Relaxed structures from a DFT study of Zr on Si's site in Si3N4 (P31c)

They can include metastable forms and reference structures, such as a clean host or a free molecule. Learned potentials proposed many of the starting structures, and made any amorphous part.

A periodic cell (N96Si71Zr, charge -1, atomic moments summing to 0.6 μB), relaxed in r2SCAN:
168
Lattice="0 13.4278 0 11.6288 6.7139 0 -3.8763 6.7139 -11.2395" pbc="T T T"
Si 2.528 23.587 -11.234
N -2.789 8.91 -11.048
N 1.26 11.328 -11.015
N 5.291 13.406 -11.034
N -2.433 13.539 -10.966
N 1.21 15.569 -11.025
N -2.617 18.006 -11.027
N 4.999 18.072 -10.992
N 1.424 20.123 -11.02
N 5.071 22.278 -11.023
N 2.725 9.353 -9.701
N -1.649 11.126 -9.713
N 2.856 13.135 -9.705
N -1.146 16.06 -9.72
N 2.17 17.831 -9.703
N -1.026 19.838 -9.71
N 6.726 19.829 -9.712
N 6.06 24.542 -9.715
Si 1.326 12.318 -9.591
Si -1.621 12.869 -9.593
Si 6.12 12.856 -9.605
N 0.012 13.439 -9.583
N 7.764 13.391 -9.6
Si 0.322 15.139 -9.596
Si -2.551 19.004 -9.609
Si 5.174 19.015 -9.609
Si 2.246 19.567 -9.593
N 3.864 20.163 -9.566
Si 4.185 21.849 -9.591
Si 8.047 15.091 -9.544
N 6.661 16.003 -9.363
N 0.022 8.954 -8.757
N 7.745 22.374 -8.757
N 3.878 15.677 -8.709
Si -2.311 16.311 -8.462
Si -0.225 7.27 -8.428
Si 1.582 9.614 -8.431
Si -1.329 9.985 -8.442
Si 3.662 13.987 -8.421
Si 2.526 16.711 -8.423
Si 7.526 20.683 -8.438
Si 6.399 23.416 -8.438
Si 5.436 16.339 -8.311
N -2.551 8.78 -8.223
N 1.212 11.3 -8.208
N -2.46 13.441 -8.207
N 5.295 13.436 -8.202
N 1.246 15.549 -8.208
N -2.668 17.996 -8.222
N 5.069 18.035 -8.181
N 1.416 20.162 -8.207
N 5.12 22.264 -8.21
N -1.019 7.016 -6.888
N 2.18 9.032 -6.898
N -1.16 10.803 -6.907
N 6.59 10.809 -6.905
N 2.843 13.728 -6.894
N -1.689 15.741 -6.941
N 2.71 17.535 -6.89
N 6.72 20.446 -6.904
Si 2.238 7.298 -6.784
Si 0.308 11.73 -6.787
Si 8.057 11.736 -6.808
N -0.006 13.432 -6.781
N 7.746 13.438 -6.799
Si -1.638 14.007 -6.791
Si 6.108 14.009 -6.772
Si 9.08 14.541 -6.786
Si 1.316 14.552 -6.787
N 5.963 15.73 -6.766
Si 4.177 18.457 -6.772
N 3.868 20.156 -6.766
Si 5.191 21.267 -6.789
N 0.015 17.918 -5.97
N 3.868 11.188 -5.935
N 7.74 17.886 -5.924
Si -1.341 16.893 -5.702
Si -0.212 6.166 -5.617
Si 2.518 10.157 -5.625
Si 5.443 10.541 -5.627
Si 3.646 12.873 -5.615
Si 6.378 16.869 -5.567
Si 1.572 17.249 -5.62
Si 9.321 17.233 -5.635
Si 7.519 19.579 -5.63
N 1.424 6.702 -5.389
N 5.082 8.853 -5.406
N 1.242 11.319 -5.404
N 9.005 11.328 -5.434
N 5.292 13.38 -5.395
N 1.215 15.562 -5.403
N 8.951 15.552 -5.405
N 5.098 18.029 -5.383
N 9.165 20.106 -5.413
N -1.173 16.053 -4.215
N -1.021 6.394 -4.081
N 2.714 9.327 -4.103
N 6.054 11.109 -4.092
N 2.834 13.122 -4.083
N 2.173 17.827 -4.082
N 9.97 17.791 -4.12
N 6.697 19.826 -4.112
Si 2.238 6.134 -3.963
N 3.865 6.712 -3.966
Si 4.184 8.41 -3.986
Si 1.298 12.31 -3.977
Si 9.069 12.297 -3.987
Si 6.115 12.84 -3.971
N -0.029 13.427 -3.972
N 7.748 13.419 -3.984
Si 0.283 15.134 -3.991
Si 8.063 15.121 -3.975
N 6.603 16.053 -4.047
Si 5.18 19.021 -3.975
Si 9.975 19.52 -3.991
N 7.689 8.901 -3.235
N 0.009 8.939 -3.135
N 3.882 15.663 -3.141
Si 9.256 9.565 -2.997
Si 7.526 7.212 -2.829
Si -0.217 7.257 -2.802
Si 1.577 9.595 -2.825
Si 6.384 9.963 -2.833
Si 3.645 13.983 -2.809
Si 5.447 16.322 -2.793
Si 2.529 16.691 -2.817
Si 10.285 16.683 -2.824
N 1.43 6.739 -2.573
N 5.095 8.825 -2.593
N 1.212 11.277 -2.607
N 8.936 11.252 -2.626
N 5.288 13.448 -2.587
N 1.239 15.537 -2.608
N 9.001 15.535 -2.599
N 5.105 18.012 -2.588
N 9.095 19.954 -2.598
N 9.939 8.803 -1.689
N 2.79 4.046 -1.28
N 6.72 7.026 -1.285
N 2.211 9.038 -1.299
N 6.585 10.786 -1.305
N 2.84 13.764 -1.264
N 10.604 13.771 -1.271
N 6.046 15.743 -1.261
N 10.478 17.494 -1.283
Si 4.215 5.014 -1.168
N 3.881 6.71 -1.157
Si 9.999 7.201 -1.234
Si 2.258 7.31 -1.153
Si 5.191 7.839 -1.17
Si 0.328 11.688 -1.173
Si 8.055 11.716 -1.168
N 0.015 13.37 -1.186
N 7.744 13.433 -1.197
Si 6.121 14.008 -1.167
Si 1.279 14.547 -1.172
Si 9.061 14.55 -1.169
N 0.2 4.655 -0.458
N 3.886 11.202 -0.326
N 7.752 17.903 -0.318
Zr 10.411 9.925 -0.093
Si 1.621 3.871 -0.017
Si 7.528 6.165 -0.006
Si 2.547 10.155 -0.017
Si 5.456 10.541 -0.01
Si 3.657 12.887 -0.002
Si 11.446 12.938 -0.001
Si 9.323 17.247 -0.007

A periodic cell (N48Si35Zr, charge -3, atomic moments summing to 0.6 μB), relaxed in r2SCAN:
84
Lattice="3.8763 -6.7139 5.6197 -7.7525 0 5.6197 -3.8763 -6.7139 -5.6197" pbc="T T T"
N -3.918 -6.711 -3.965
N -2.776 -8.812 -2.61
N -6.422 -6.661 -2.578
N -2.603 -4.635 -2.575
N -5.113 -9.339 -1.268
N -1.172 -2.704 -1.256
Si -3.638 -8.404 -1.16
N -3.942 -6.682 -1.171
N -8.832 -6.373 -1.219
N -1.046 -6.382 -1.248
Si -5.579 -6.12 -1.175
N -5.615 -4.381 -1.202
Si -2.595 -5.598 -1.143
Zr -1.308 -10.281 -0.362
Si -6.246 -9.635 0.032
Si -8.021 -7.243 0.001
Si -0.202 -7.247 0.006
Si -5.253 -3.257 0.034
Si -2.34 -2.884 0.014
N -2.747 -8.766 0.214
N -6.366 -6.727 0.241
N -2.711 -4.577 0.242
N -1.038 -7.037 1.532
N -5.052 -4.083 1.55
N -5.598 -9.024 1.552
Si -10.369 -7.841 1.624
Si -2.577 -7.845 1.614
N -8.817 -7.034 1.557
N -1.765 -2.289 1.55
Si 0.316 -11.737 1.672
N -1.073 -10.814 1.692
Si -5.533 -7.29 1.653
N -3.907 -6.706 1.681
Si -3.597 -5.017 1.67
Si -1.705 -0.53 1.656
N -3.724 -11.118 2.431
N -0.152 -4.482 2.388
N -7.762 -4.494 2.479
Si -4.271 -12.732 2.82
N -6.053 -11.568 2.836
Si -5.094 -10.159 2.769
Si -8.008 -6.177 2.826
Si -0.262 -6.153 2.82
Si -6.198 -3.836 2.81
Si -9.113 -3.461 2.811
Si -1.44 -3.433 2.815
Si -2.209 -10.49 2.853
Si 1.417 -3.856 2.864
N -6.352 -6.69 3.047
N 1.372 -6.696 3.037
N -6.562 -2.168 3.03
N -2.628 -8.801 3.053
N -2.714 -4.59 3.071
N -8.182 -11.5 3.704
N -4.968 -9.38 4.339
N -5.586 -4.399 4.332
Si -6.622 -12.268 4.386
N -1.069 -6.373 4.365
Si 2.346 -6.086 4.396
Si -3.546 -8.403 4.46
N -3.903 -6.717 4.482
Si -5.523 -6.125 4.478
Si -2.614 -5.558 4.53
Si -7.445 -1.799 4.485
N -7.583 -8.817 5.154
N -0.033 -8.95 5.292
N -3.915 -2.222 5.336
Si -6.148 -9.589 5.609
Si -0.231 -7.246 5.627
Si -5.24 -3.296 5.642
N 1.401 -6.758 5.81
N -6.571 -11.263 5.853
N -2.651 -8.813 5.867
N -6.334 -6.648 5.886
N -2.802 -4.567 5.898
N -6.527 -2.171 5.862
N -5.165 -4.081 7.138
N -5.567 -9.024 7.165
N -1.042 -7.037 7.153
Si -2.586 -7.811 7.29
Si -5.525 -7.275 7.288
N -3.906 -6.718 7.319
Si -3.72 -4.967 7.574
N -3.864 -6.899 10.179

A periodic cell (N48Si35Zr, charge +2), relaxed in HSE06:
84
Lattice="3.8763 -6.7139 5.6197 -7.7525 0 5.6197 -3.8763 -6.7139 -5.6197" pbc="T T T"
N -3.864 -6.672 -4.003
N -2.658 -8.838 -2.644
N -6.339 -6.68 -2.57
N -2.674 -4.522 -2.612
N -1.79 -11.238 -1.387
N -1.177 -6.45 -1.324
N -8.779 -6.347 -1.258
N -4.858 -9.433 -1.197
Si -3.499 -8.309 -1.244
N -3.92 -6.662 -1.195
Si -2.632 -5.515 -1.206
N -5.592 -4.391 -1.152
N -1.149 -2.597 -1.25
Si -5.541 -6.126 -1.133
Si -0.866 -7.549 -0.051
Si -6.158 -9.59 0.002
Si -7.984 -7.263 0
Si -2.28 -2.878 0.026
N -2.403 -8.6 0.125
Si -5.19 -3.246 0.085
N -6.339 -6.764 0.225
N -2.693 -4.551 0.219
Zr -2.78 -10.816 0.292
N -5.466 -9.031 1.512
N -8.779 -7.002 1.519
Si 0.278 -11.663 1.616
N -1.273 -10.897 1.632
Si -10.304 -7.806 1.601
Si -5.516 -7.283 1.645
N -1.111 -6.973 1.556
N -5.025 -4.081 1.588
N -1.666 -2.266 1.552
Si -2.601 -7.782 1.729
N -3.905 -6.683 1.67
Si -3.555 -4.986 1.665
Si -1.613 -0.531 1.66
N -3.823 -11.182 2.4
N 0.02 -4.481 2.402
N -7.749 -4.517 2.584
Si 1.578 -3.818 2.73
Si -4.104 -12.888 2.832
Si -5.206 -10.15 2.811
Si -7.992 -6.199 2.839
Si -0.205 -6.159 2.76
Si -1.292 -3.439 2.791
Si -6.181 -3.856 2.854
Si -9.069 -3.454 2.851
N -6.483 -11.296 3.011
Si -2.255 -10.523 2.977
N 1.389 -6.813 2.975
N -6.349 -6.731 3.023
N -2.597 -4.56 3.033
N -6.525 -2.157 3.04
N -2.641 -8.848 3.052
N -4.907 -9.421 4.346
Si 2.26 -6.235 4.338
N -3.836 -6.707 4.44
N -0.968 -6.327 4.351
Si -5.5 -6.204 4.423
Si -2.54 -5.564 4.443
N -5.563 -4.459 4.38
Si -6.458 -12.259 4.453
Si -3.518 -8.402 4.484
Si -7.41 -1.711 4.454
N 0.031 -8.922 5.345
N -3.843 -2.236 5.284
N -7.11 -8.249 5.362
Si -6.04 -9.579 5.645
Si -0.242 -7.254 5.629
Si -5.196 -3.284 5.6
N -6.276 -7.06 5.739
N -6.648 -11.179 5.789
N -2.618 -4.565 5.844
N -6.46 -2.105 5.82
N -2.575 -8.785 5.855
N 1.393 -6.579 5.856
N -5.005 -4.102 7.124
N -5.399 -9.09 7.168
N -1.029 -6.99 7.165
Si -3.54 -5.015 7.249
Si -2.552 -7.831 7.293
Si -5.469 -7.382 7.255
N -3.872 -6.707 7.272
N -3.859 -6.723 10.059

A periodic cell (N48Si35Zr), relaxed in HSE06:
84
Lattice="3.8763 -6.7139 5.6197 -7.7525 0 5.6197 -3.8763 -6.7139 -5.6197" pbc="T T T"
N -3.857 -6.754 -3.964
N -2.655 -8.899 -2.574
N -6.34 -6.689 -2.576
N -2.573 -4.608 -2.589
N -5.045 -9.335 -1.297
N -1.023 -6.368 -1.266
N -1.152 -2.629 -1.271
Si -3.601 -8.388 -1.183
N -3.888 -6.678 -1.191
N -8.798 -6.374 -1.249
Si -2.555 -5.574 -1.151
N -5.633 -4.392 -1.184
Si -5.522 -6.119 -1.147
Zr -1.284 -10.083 -0.077
Si -6.177 -9.587 -0.002
Si -7.979 -7.252 0.011
Si -0.178 -7.171 0.005
Si -5.231 -3.254 0.036
Si -2.308 -2.882 0.006
N -2.761 -8.74 0.242
N -6.335 -6.739 0.234
N -2.682 -4.565 0.228
N -5.573 -9.02 1.541
N -8.781 -7.018 1.548
N -1.053 -7.023 1.513
N -1.685 -2.313 1.535
N -5.024 -4.066 1.552
Si 0.323 -11.769 1.712
Si -10.293 -7.867 1.657
Si -2.597 -7.806 1.653
Si -5.518 -7.284 1.663
N -3.904 -6.679 1.683
Si -3.571 -4.995 1.658
Si -1.631 -0.577 1.652
N -1.145 -10.931 1.754
N -0.037 -4.519 2.436
N -3.878 -11.185 2.504
N -7.733 -4.473 2.488
Si 1.532 -3.883 2.694
Si -4.104 -12.864 2.829
Si -5.222 -10.153 2.808
Si -7.972 -6.15 2.822
Si -0.243 -6.207 2.806
Si -6.172 -3.817 2.805
Si -1.354 -3.455 2.798
Si -9.071 -3.434 2.807
Si -2.324 -10.541 2.899
N -6.512 -11.306 3.025
N -2.658 -8.835 3.04
N 1.339 -6.883 3.012
N -2.634 -4.597 3.038
N -6.543 -2.137 3.032
N -6.333 -6.683 3.051
N 2.189 -4.63 4.066
N -4.977 -9.366 4.344
N -5.54 -4.382 4.317
Si -6.479 -12.305 4.444
N -1.032 -6.405 4.352
Si 2.22 -6.291 4.368
Si -3.541 -8.402 4.463
N -3.872 -6.706 4.475
Si -5.493 -6.108 4.46
Si -2.557 -5.582 4.461
Si -7.423 -1.729 4.465
N -7.569 -8.77 5.196
N -0.003 -8.947 5.321
N -3.865 -2.213 5.289
Si -6.13 -9.572 5.603
Si -0.231 -7.264 5.634
Si -5.197 -3.26 5.581
N -6.706 -11.238 5.807
N 1.425 -6.752 5.831
N -2.664 -4.561 5.839
N -6.486 -2.128 5.843
N -2.616 -8.793 5.856
N -6.307 -6.608 5.885
N -5.505 -9.041 7.125
N -5.03 -4.082 7.087
Si -5.506 -7.303 7.246
N -1.03 -7.003 7.17
Si -2.562 -7.816 7.282
N -3.884 -6.699 7.29
Si -3.571 -4.998 7.257
N -3.876 -6.761 10.074

A periodic cell (N48Si35Zr, charge -1, net moment 1 μB), relaxed in HSE06:
84
Lattice="3.8763 -6.7139 5.6197 -7.7525 0 5.6197 -3.8763 -6.7139 -5.6197" pbc="T T T"
N -3.867 -6.747 -3.984
N -2.688 -8.888 -2.616
N -6.344 -6.691 -2.578
N -2.549 -4.635 -2.608
N -5.044 -9.337 -1.31
N -8.795 -6.364 -1.258
N -1.019 -6.372 -1.271
N -1.152 -2.635 -1.281
Si -3.579 -8.406 -1.173
N -3.887 -6.684 -1.199
Si -5.518 -6.115 -1.153
Si -2.552 -5.583 -1.165
N -5.67 -4.392 -1.152
Zr -1.217 -10.215 -0.082
Si -6.172 -9.582 -0.014
Si -7.976 -7.244 -0.001
Si -0.184 -7.202 -0.003
Si -5.238 -3.245 0.037
Si -2.314 -2.879 -0.008
N -2.76 -8.778 0.238
N -6.332 -6.74 0.229
N -2.687 -4.562 0.213
N -5.589 -9.017 1.537
N -8.78 -7.018 1.535
N -1.054 -7.026 1.504
N -5.018 -4.059 1.549
N -1.698 -2.302 1.52
Si -10.306 -7.853 1.636
Si -2.593 -7.831 1.616
Si -3.569 -4.999 1.646
Si -1.639 -0.563 1.641
Si 0.298 -11.761 1.698
Si -5.513 -7.282 1.657
N -3.899 -6.682 1.671
N -1.097 -10.863 1.865
N -0.057 -4.517 2.394
N -3.869 -11.172 2.506
N -7.728 -4.473 2.473
Si 1.51 -3.859 2.634
Si -4.1 -12.848 2.822
Si -5.217 -10.146 2.804
Si -7.977 -6.15 2.816
Si -0.238 -6.21 2.792
Si -6.173 -3.813 2.791
Si -9.074 -3.441 2.794
Si -1.358 -3.446 2.783
Si -2.316 -10.511 2.919
N -6.506 -11.301 3.015
N -2.667 -8.812 3.042
N 1.332 -6.898 3.03
N -6.333 -6.676 3.043
N -2.643 -4.586 3.028
N -6.545 -2.133 3.018
N 2.193 -4.622 3.943
N -4.968 -9.357 4.338
N -1.037 -6.392 4.341
N -5.546 -4.375 4.301
Si -6.479 -12.297 4.444
Si 2.233 -6.229 4.382
Si -7.432 -1.719 4.447
Si -3.544 -8.384 4.456
N -3.879 -6.689 4.473
Si -5.503 -6.102 4.463
Si -2.561 -5.57 4.451
N -7.551 -8.772 5.177
N -0.01 -8.94 5.313
N -3.857 -2.201 5.259
Si -5.193 -3.24 5.547
Si -6.129 -9.559 5.596
Si -0.235 -7.253 5.622
N -6.68 -11.228 5.806
N 1.41 -6.729 5.829
N -2.665 -4.553 5.832
N -6.484 -2.113 5.817
N -2.617 -8.774 5.852
N -6.313 -6.602 5.889
N -5.031 -4.058 7.042
N -5.495 -9.035 7.124
N -1.033 -6.99 7.163
Si -2.568 -7.798 7.276
Si -5.518 -7.297 7.258
N -3.892 -6.685 7.285
Si -3.583 -4.981 7.253
N -3.872 -6.756 10.056

A periodic cell (N48Si35Zr, charge -2), relaxed in HSE06:
84
Lattice="3.8763 -6.7139 5.6197 -7.7525 0 5.6197 -3.8763 -6.7139 -5.6197" pbc="T T T"
N -3.897 -6.782 -3.968
N -2.564 -4.693 -2.658
N -2.717 -8.878 -2.639
N -6.347 -6.71 -2.555
N -5.043 -9.355 -1.303
N -8.768 -6.362 -1.256
N -1.021 -6.386 -1.258
N -1.16 -2.667 -1.279
Si -3.572 -8.423 -1.171
N -3.895 -6.703 -1.186
Si -2.564 -5.596 -1.193
Si -5.521 -6.129 -1.14
N -5.703 -4.41 -1.133
Zr -1.177 -10.233 -0.081
Si -6.172 -9.59 -0.008
Si -7.97 -7.25 0.002
Si -0.176 -7.211 0.02
Si -5.257 -3.266 0.048
Si -2.328 -2.892 -0.012
N -2.747 -8.797 0.239
N -6.327 -6.754 0.247
N -2.7 -4.581 0.2
N -5.586 -9.025 1.544
N -8.782 -7.033 1.533
N -1.033 -7.041 1.535
N -1.723 -2.338 1.532
Si 0.217 -11.788 1.601
Si -10.321 -7.851 1.622
Si -2.574 -7.846 1.621
Si -3.568 -5.016 1.642
N -5.026 -4.083 1.555
Si -5.509 -7.292 1.675
N -3.892 -6.699 1.677
Si -1.662 -0.604 1.666
N -1.042 -10.734 1.931
N -0.071 -4.528 2.384
N -3.855 -11.176 2.502
N -7.739 -4.487 2.473
Si 1.486 -3.839 2.595
Si -4.093 -12.855 2.819
Si -5.205 -10.151 2.812
Si -7.992 -6.162 2.823
Si -0.183 -6.226 2.832
Si -6.186 -3.832 2.794
Si -9.108 -3.471 2.789
Si -1.365 -3.471 2.789
Si -2.307 -10.497 2.934
N -6.492 -11.305 3.016
N -2.656 -4.598 3.035
N -6.544 -2.154 3.018
N -2.685 -8.806 3.057
N 1.384 -6.838 3.127
N -6.337 -6.683 3.058
N 2.169 -4.535 3.907
N -4.962 -9.352 4.341
N -5.554 -4.386 4.304
N -1.043 -6.4 4.356
Si -7.447 -1.726 4.435
Si -6.452 -12.297 4.454
Si -3.549 -8.38 4.468
N -3.886 -6.689 4.487
Si -5.514 -6.111 4.49
Si -2.563 -5.579 4.458
Si 2.36 -6.025 4.651
N -7.532 -8.773 5.178
N -0.033 -8.972 5.308
N -3.854 -2.206 5.254
Si -5.195 -3.241 5.538
Si -6.109 -9.546 5.618
Si -0.244 -7.283 5.623
N -6.602 -11.212 5.806
N -2.665 -4.558 5.838
N -6.491 -2.125 5.809
N -2.625 -8.783 5.863
N 1.375 -6.797 5.879
N -6.311 -6.602 5.925
N -5.028 -4.055 7.028
N -5.499 -9.018 7.154
N -1.038 -7.006 7.172
Si -2.577 -7.804 7.289
Si -5.529 -7.272 7.345
N -3.888 -6.684 7.293
Si -3.585 -4.984 7.264
N -3.818 -6.766 10.046

A periodic cell (N48Si35Zr, charge -3, net moment 1 μB), relaxed in HSE06:
84
Lattice="3.8763 -6.7139 5.6197 -7.7525 0 5.6197 -3.8763 -6.7139 -5.6197" pbc="T T T"
Si -5.449 -6.975 -3.977
N -3.693 -6.857 -4.014
N -2.617 -8.908 -2.586
N -2.599 -4.581 -2.608
N -6.431 -6.844 -2.495
N -5.007 -9.325 -1.298
N -8.811 -6.385 -1.259
N -1.035 -6.349 -1.279
N -5.604 -4.34 -1.304
N -1.154 -2.616 -1.278
Si -3.556 -8.357 -1.209
N -3.903 -6.641 -1.246
Si -5.541 -6.068 -1.222
Si -2.575 -5.539 -1.166
Si -6.133 -9.571 -0.01
Si -7.936 -7.247 -0.026
Si -0.227 -7.195 0.008
Si -5.268 -3.254 -0.038
Si -2.308 -2.793 0.037
Zr -1.267 -10.15 0.245
N -2.732 -8.641 0.198
N -6.315 -6.685 0.216
N -2.672 -4.515 0.214
N -5.568 -8.993 1.541
N -8.7 -7.069 1.535
N -1.074 -6.975 1.522
N -5.049 -4.056 1.507
N -1.672 -2.221 1.533
Si -10.205 -7.943 1.636
Si -5.497 -7.248 1.639
Si -3.567 -4.964 1.63
N -1.366 -11.846 1.723
Si 0.328 -11.85 1.686
Si -2.599 -7.838 1.666
N -3.897 -6.636 1.672
N -0.029 -4.48 2.44
N -3.852 -11.17 2.49
N -7.75 -4.465 2.483
Si -2.176 -10.452 2.633
Si -4.091 -12.845 2.828
Si -5.166 -10.133 2.819
Si -7.971 -6.153 2.813
Si -0.25 -6.164 2.792
Si 1.56 -3.884 2.776
Si -6.181 -3.805 2.775
Si -9.097 -3.417 2.802
Si -1.348 -3.38 2.76
N -6.485 -11.297 3.013
N 1.338 -6.838 2.979
N -6.328 -6.66 3.038
N -2.637 -4.55 3.02
N -6.549 -2.129 3.017
N -2.82 -8.747 3.084
N 2.164 -4.609 4.155
N -1.048 -6.383 4.338
N -5.536 -4.367 4.29
Si -6.48 -12.299 4.435
N -5.038 -9.351 4.376
Si 2.209 -6.255 4.359
Si -2.569 -5.553 4.437
Si -3.616 -8.372 4.491
N -3.902 -6.652 4.517
Si -5.514 -6.087 4.457
Si -7.422 -1.721 4.463
N -7.617 -8.778 5.23
N -0.039 -8.946 5.301
N -3.83 -2.218 5.278
Si -6.198 -9.58 5.63
Si -0.247 -7.269 5.613
Si -5.159 -3.274 5.572
N 1.407 -6.857 5.74
N -6.655 -11.268 5.81
N -2.658 -4.541 5.829
N -6.442 -2.161 5.799
N -2.647 -8.785 5.855
N -6.339 -6.596 5.867
N -5.496 -9.018 7.123
N -5.021 -4.082 7.101
Si -5.52 -7.282 7.226
N -1.045 -6.981 7.151
Si -2.565 -7.803 7.269
N -3.888 -6.684 7.282
Si -3.553 -4.984 7.26
N -3.879 -6.756 10.049

A periodic cell (N48Si35Zr, charge -4), relaxed in HSE06:
84
Lattice="3.8763 -6.7139 5.6197 -7.7525 0 5.6197 -3.8763 -6.7139 -5.6197" pbc="T T T"
N -3.938 -6.717 -3.974
N -2.781 -8.827 -2.625
N -6.44 -6.682 -2.567
N -2.604 -4.638 -2.583
N -5.11 -9.342 -1.257
N -1.184 -2.677 -1.253
Si -3.625 -8.413 -1.164
N -3.944 -6.69 -1.172
N -8.835 -6.38 -1.201
N -1.05 -6.377 -1.233
Si -5.592 -6.143 -1.176
N -5.627 -4.406 -1.208
Si -2.603 -5.594 -1.145
Zr -1.258 -10.28 -0.436
Si -6.253 -9.623 0.033
Si -8.036 -7.246 0.012
Si -0.193 -7.222 0.035
Si -5.276 -3.288 0.032
Si -2.349 -2.868 0.023
N -2.72 -8.767 0.2
N -2.715 -4.577 0.245
N -6.369 -6.749 0.251
Si 0.303 -11.736 1.649
N -5.598 -9.04 1.562
Si -2.572 -7.854 1.607
Si -10.381 -7.837 1.622
N -8.825 -7.034 1.572
N -1.044 -7.023 1.552
N -5.066 -4.104 1.552
N -1.763 -2.331 1.577
N -1.055 -10.778 1.67
Si -5.539 -7.303 1.666
N -3.912 -6.717 1.681
Si -3.597 -5.027 1.673
Si -1.72 -0.575 1.69
N -3.69 -11.132 2.409
N -0.134 -4.496 2.438
N -7.775 -4.494 2.489
Si -4.314 -12.73 2.813
N -5.922 -11.703 2.761
Si -2.19 -10.497 2.834
Si -5.076 -10.198 2.758
Si -8.02 -6.174 2.839
Si -6.216 -3.832 2.81
Si -1.423 -3.458 2.837
Si -9.117 -3.448 2.817
Si -0.255 -6.162 2.85
Si 1.465 -3.886 2.86
N -2.63 -8.809 3.048
N -6.596 -2.164 3.017
N -6.36 -6.685 3.057
N 1.385 -6.671 3.076
N -2.707 -4.609 3.078
N -7.954 -11.182 3.583
Si -6.627 -12.202 4.339
N -4.973 -9.401 4.327
N -5.589 -4.39 4.317
Si -3.557 -8.417 4.449
N -1.076 -6.402 4.387
N -3.912 -6.726 4.483
Si -5.529 -6.115 4.492
Si -2.616 -5.573 4.539
Si -7.473 -1.723 4.46
Si 2.262 -6.027 4.551
N -7.556 -8.774 5.212
N -0.061 -9.002 5.275
N -3.928 -2.225 5.35
Si -6.145 -9.575 5.621
Si -0.256 -7.315 5.639
Si -5.272 -3.286 5.632
N 1.38 -6.921 5.838
N -6.54 -2.124 5.828
N -6.566 -11.251 5.852
N -2.663 -8.828 5.859
N -6.332 -6.609 5.913
N -2.804 -4.552 5.886
N -5.215 -4.128 7.081
N -5.547 -9.003 7.173
N -1.037 -7.099 7.157
Si -2.603 -7.809 7.279
Si -5.518 -7.239 7.319
N -3.899 -6.688 7.308
Si -3.686 -4.918 7.559
N -3.899 -6.808 10.109

A periodic cell (N48Si35Zr, charge +1, net moment 1 μB), relaxed in HSE06:
84
Lattice="3.8763 -6.7139 5.6197 -7.7525 0 5.6197 -3.8763 -6.7139 -5.6197" pbc="T T T"
N -3.856 -6.754 -3.866
N -2.641 -8.918 -2.569
N -6.359 -6.689 -2.572
N -2.561 -4.59 -2.584
N -5.05 -9.348 -1.306
N -3.886 -6.681 -1.279
N -1.009 -6.369 -1.272
N -1.147 -2.625 -1.267
Si -3.601 -8.435 -1.196
N -8.801 -6.371 -1.246
Si -5.561 -6.097 -1.155
Si -2.511 -5.553 -1.159
N -5.636 -4.382 -1.193
Zr -1.279 -10.074 -0.087
Si -6.18 -9.597 -0.004
Si -7.979 -7.259 0.001
Si -0.166 -7.174 0.004
Si -5.235 -3.245 0.035
Si -2.313 -2.877 -0.003
N -2.757 -8.73 0.226
N -6.331 -6.742 0.225
N -2.685 -4.566 0.219
N -5.575 -9.023 1.535
N -8.771 -7.014 1.546
N -1.046 -7.027 1.509
N -5.024 -4.059 1.548
N -1.686 -2.321 1.533
Si -2.587 -7.806 1.641
N -3.903 -6.676 1.615
Si 0.324 -11.724 1.728
N -1.152 -10.923 1.747
Si -10.252 -7.89 1.675
Si -5.521 -7.293 1.654
Si -3.576 -4.985 1.65
Si -1.671 -0.598 1.669
N -0.034 -4.528 2.433
N -3.882 -11.181 2.498
N -7.725 -4.468 2.484
Si 1.538 -3.908 2.692
Si -4.125 -12.855 2.826
Si -5.227 -10.151 2.808
Si -0.239 -6.216 2.808
Si -7.955 -6.144 2.816
Si -6.166 -3.81 2.807
Si -1.356 -3.473 2.79
Si -9.051 -3.42 2.805
Si -2.334 -10.53 2.89
N -6.514 -11.308 3.036
N -2.664 -8.827 3.029
N 1.344 -6.889 3.022
N -6.321 -6.681 3.043
N -2.637 -4.609 3.03
N -6.545 -2.131 3.044
N 2.196 -4.635 4.075
N -4.975 -9.368 4.343
N -5.54 -4.381 4.317
N -1.031 -6.405 4.351
Si 2.212 -6.292 4.383
Si -6.473 -12.297 4.46
Si -3.542 -8.403 4.459
N -3.871 -6.706 4.457
Si -5.491 -6.104 4.459
Si -2.555 -5.584 4.46
Si -7.418 -1.736 4.482
N -7.568 -8.774 5.19
N -0.006 -8.944 5.316
N -3.864 -2.217 5.286
Si -6.124 -9.563 5.604
Si -0.24 -7.263 5.635
Si -5.192 -3.267 5.583
N -6.709 -11.232 5.821
N 1.423 -6.754 5.846
N -2.664 -4.568 5.84
N -2.62 -8.787 5.855
N -6.299 -6.607 5.887
N -6.481 -2.128 5.86
N -5.501 -9.036 7.126
N -5.025 -4.087 7.088
N -1.036 -7.003 7.17
Si -2.563 -7.819 7.287
Si -5.506 -7.302 7.251
N -3.883 -6.7 7.318
Si -3.567 -4.999 7.264
N -3.876 -6.759 10.155
